Cs3LaBr6 (C2/m)

Cs3LaBr6 was derived from Rb3LaCl6 (P-1) by replacing Cl by Br, then replacing Rb by Cs.

Method
Structure relaxed by r2SCAN in our DFT code. Relaxed separately: the hybrid HSE06 (our DFT code) and PBEsol (our DFT code).

Computing times, on virtual CPUs of a shared Intel Xeon server
Method | k-points | One run
r2SCAN (our DFT code) | 4×4×3 | 2.4 min on 1 CPU
PBEsol (our DFT code) | 4×4×3 | 84 s on 1 CPU
r2SCAN+SOC (our DFT code) | 4×4×3 | 2.9 min on 2 CPUs
mBEEF (VASP) | 4×4×3 | not given
r2SCAN50 (our DFT code) | 2×2×2 | 4 min on 1 CPU
HSE06 (our DFT code) | 2×2×2 | 2.1 min on 1 CPU
One run is the wall time to compute the 10-atom cell from scratch, at fixed geometry with those k-points, plus any analysis of its bands, orbitals and charges, which differs between methods. Semilocal runs correct the energies, forces and stresses of r2SCAN50 (our DFT code) and HSE06 (our DFT code) for a coarse k-mesh, and a single run's time leaves them out.

The formation energy's elemental references include the Br2 molecule. The HSE06 k-mesh is coarse, which can put its gap about 0.05 eV off.

Properties
Property | r2SCAN | HSE06 | PBEsol
Band gap (eV) | 4.62 | 5.54 | 4.20
Formation energy (eV/atom) | −2.266 | −2.132 | −2.025
Volume per atom (Å³) | 47.04 | 48.37 | 45.14
Harmonic-mean electron mass (m_e) | n/a | 0.441 | n/a
Mean electronic permittivity | 2.60 | n/a | 2.82

In r2SCAN the gap is direct; the valence edge is mainly Br p; the conduction edge is mainly La f. r2SCAN50 typically makes a semiconductor's gap 2.2 eV too wide. The hybrid r2SCAN50 in our DFT code disagrees on the band gap, giving 8.16 eV. The machine-learned potential PET-OMAD-S+D3(BJ) disagrees on the volume per atom, giving 40.84 Å³.

Stability
At 0 K, r2SCAN finds a vibration that is very soft or unstable.

Structure
The crystal is monoclinic (C2/m). Its primitive cell in fractional coordinates:
a, b, c = 8.386, 8.386, 8.986 Å; α, β, γ = 63.31°, 63.31°, 60.67°
Br 0.1822 0.6681 0.3532
Br 0.8178 0.3319 0.6468
Br 0.2863 0.2863 0.8279
Br 0.7137 0.7137 0.1721
Br 0.3319 0.8178 0.6468
Br 0.6681 0.1822 0.3532
Cs 0 0 0
Cs 0.2379 0.2379 0.2746
Cs 0.7621 0.7621 0.7254
La 0.5 0.5 0.5

La has 6 Br at 2.94 to 2.96 Å.